Relaxed structures: Ni3N

In Ni3N, every N atom was replaced by C, O or P. Each began in the structure of Ni3N, and the atoms and the lattice relaxed within its symmetry.

Ni3N (P6322), relaxed in vdW-DF3-opt2 (Quantum ESPRESSO):
{"group": "P6_322", "cell": {"a": 4.576, "c": 4.258}, "sites": [["N", "2c", "1/3", "2/3", 0.25], ["Ni", "6g", 0, 0.3281, 0]]}

Ni3N (P6322), relaxed in LDA (VASP):
{"group": "P6_322", "cell": {"a": 4.507, "c": 4.202}, "sites": [["N", "2c", "1/3", "2/3", 0.25], ["Ni", "6g", 0, 0.328, 0]]}

Ni3O (P6322), spin-polarized, unstable to distortion according to a learned potential, relaxed in LDA (VASP) (doubtful):
{"group": "P6_322", "cell": {"a": 4.638, "c": 4.12}, "sites": [["Ni", "6g", 0, 0.3091, 0], ["O", "2c", "1/3", "2/3", 0.25]]}

Ni3O (P6322), spin-polarized, unstable to distortion according to a learned potential, relaxed in r2SCAN (our DFT code) (doubtful):
{"group": "P6_322", "cell": {"a": 4.829, "c": 4.108}, "sites": [["Ni", "6g", 0, 0.2927, 0], ["O", "2c", "1/3", "2/3", 0.25]]}

Ni3P (P6322), unstable to distortion according to a learned potential, relaxed in PBEsol (our DFT code):
{"group": "P6_322", "cell": {"a": 5.207, "c": 4.054}, "sites": [["Ni", "6g", 0, 0.2831, 0], ["P", "2c", "1/3", "2/3", 0.25]]}

Ni3P (P6322), unstable to distortion according to a learned potential, relaxed in vdW-DF3-opt2 (Quantum ESPRESSO):
{"group": "P6_322", "cell": {"a": 5.252, "c": 4.057}, "sites": [["Ni", "6g", 0, 0.2822, 0], ["P", "2c", "1/3", "2/3", 0.25]]}

Ni3P (P6322), unstable to distortion according to a learned potential, relaxed in LDA (VASP):
{"group": "P6_322", "cell": {"a": 5.183, "c": 3.993}, "sites": [["Ni", "6g", 0, 0.2811, 0], ["P", "2c", "1/3", "2/3", 0.25]]}

Ni3P (P6322), unstable to distortion according to a learned potential, relaxed in r2SCAN (our DFT code):
{"group": "P6_322", "cell": {"a": 5.206, "c": 4.109}, "sites": [["Ni", "6g", 0, 0.283, 0], ["P", "2c", "1/3", "2/3", 0.25]]}

Ni3O (P6322), held on the lattice of Ni3N, spin-polarized, relaxed in PBEsol (our DFT code):
{"group": "P6_322", "cell": {"a": 4.546, "c": 4.239}, "sites": [["Ni", "6g", 0, 0.3105, 0], ["O", "2c", "1/3", "2/3", 0.25]]}

Ni3O (P6322), held on the lattice of Ni3N, spin-polarized, relaxed in LDA (VASP) (doubtful):
{"group": "P6_322", "cell": {"a": 4.508, "c": 4.202}, "sites": [["Ni", "6g", 0, 0.3105, 0], ["O", "2c", "1/3", "2/3", 0.25]]}

Ni3O (P6322), held on the lattice of Ni3N, spin-polarized, relaxed in r2SCAN (our DFT code) (doubtful):
{"group": "P6_322", "cell": {"a": 4.572, "c": 4.242}, "sites": [["Ni", "6g", 0, 0.3002, 0], ["O", "2c", "1/3", "2/3", 0.25]]}
